Relaxed structures: YSc7N8

In YSc7N8, every Y atom was replaced by Al, Ga or In. Each began in the structure of YSc7N8, and the atoms and the lattice relaxed within its symmetry.

YSc7N8 (R-3m), relaxed in r2SCAN (VASP):
{"group": "R-3m", "cell": {"a": 3.225, "c": 63.194}, "sites": [["N", "6c", 0, 0, 0.0615], ["N", "6c", 0, 0, 0.1898], ["N", "6c", 0, 0, 0.3128], ["N", "6c", 0, 0, 0.4359], ["Sc", "3a", 0, 0, 0], ["Sc", "6c", 0, 0, 0.123], ["Sc", "6c", 0, 0, 0.2513], ["Sc", "6c", 0, 0, 0.3743], ["Y", "3b", 0, 0, 0.5]]}

YSc7N8 (R-3m), relaxed in PBEsol (VASP):
{"group": "R-3m", "cell": {"a": 3.198, "c": 62.668}, "sites": [["N", "6c", 0, 0, 0.0615], ["N", "6c", 0, 0, 0.1898], ["N", "6c", 0, 0, 0.3128], ["N", "6c", 0, 0, 0.4358], ["Sc", "3a", 0, 0, 0], ["Sc", "6c", 0, 0, 0.123], ["Sc", "6c", 0, 0, 0.2513], ["Sc", "6c", 0, 0, 0.3743], ["Y", "3b", 0, 0, 0.5]]}

AlSc7N8 (R-3m), relaxed in r2SCAN (VASP):
{"group": "R-3m", "cell": {"a": 3.154, "c": 61.669}, "sites": [["Al", "3b", 0, 0, 0.5], ["N", "6c", 0, 0, 0.0636], ["N", "6c", 0, 0, 0.1848], ["N", "6c", 0, 0, 0.3121], ["N", "6c", 0, 0, 0.4394], ["Sc", "3a", 0, 0, 0], ["Sc", "6c", 0, 0, 0.1273], ["Sc", "6c", 0, 0, 0.2485], ["Sc", "6c", 0, 0, 0.3758]]}

AlSc7N8 (R-3m), relaxed in PBEsol (VASP):
{"group": "R-3m", "cell": {"a": 3.132, "c": 61.2}, "sites": [["Al", "3b", 0, 0, 0.5], ["N", "6c", 0, 0, 0.0636], ["N", "6c", 0, 0, 0.185], ["N", "6c", 0, 0, 0.3121], ["N", "6c", 0, 0, 0.4393], ["Sc", "3a", 0, 0, 0], ["Sc", "6c", 0, 0, 0.1272], ["Sc", "6c", 0, 0, 0.2486], ["Sc", "6c", 0, 0, 0.3757]]}

GaSc7N8 (R-3m), relaxed in r2SCAN (VASP):
{"group": "R-3m", "cell": {"a": 3.172, "c": 61.725}, "sites": [["Ga", "3b", 0, 0, 0.5], ["N", "6c", 0, 0, 0.0634], ["N", "6c", 0, 0, 0.1857], ["N", "6c", 0, 0, 0.3122], ["N", "6c", 0, 0, 0.439], ["Sc", "3a", 0, 0, 0], ["Sc", "6c", 0, 0, 0.1269], ["Sc", "6c", 0, 0, 0.2488], ["Sc", "6c", 0, 0, 0.3756]]}

GaSc7N8 (R-3m), relaxed in PBEsol (VASP):
{"group": "R-3m", "cell": {"a": 3.15, "c": 61.239}, "sites": [["Ga", "3b", 0, 0, 0.5], ["N", "6c", 0, 0, 0.0634], ["N", "6c", 0, 0, 0.1859], ["N", "6c", 0, 0, 0.3122], ["N", "6c", 0, 0, 0.439], ["Sc", "3a", 0, 0, 0], ["Sc", "6c", 0, 0, 0.1268], ["Sc", "6c", 0, 0, 0.2488], ["Sc", "6c", 0, 0, 0.3756]]}

InSc7N8 (R-3m), relaxed in r2SCAN (VASP):
{"group": "R-3m", "cell": {"a": 3.208, "c": 62.594}, "sites": [["In", "3b", 0, 0, 0.5], ["N", "6c", 0, 0, 0.0622], ["N", "6c", 0, 0, 0.1887], ["N", "6c", 0, 0, 0.3126], ["N", "6c", 0, 0, 0.4371], ["Sc", "3a", 0, 0, 0], ["Sc", "6c", 0, 0, 0.1246], ["Sc", "6c", 0, 0, 0.2503], ["Sc", "6c", 0, 0, 0.3748]]}

InSc7N8 (R-3m), relaxed in PBEsol (VASP):
{"group": "R-3m", "cell": {"a": 3.185, "c": 62.102}, "sites": [["In", "3b", 0, 0, 0.5], ["N", "6c", 0, 0, 0.0622], ["N", "6c", 0, 0, 0.1888], ["N", "6c", 0, 0, 0.3126], ["N", "6c", 0, 0, 0.437], ["Sc", "3a", 0, 0, 0], ["Sc", "6c", 0, 0, 0.1245], ["Sc", "6c", 0, 0, 0.2504], ["Sc", "6c", 0, 0, 0.3748]]}
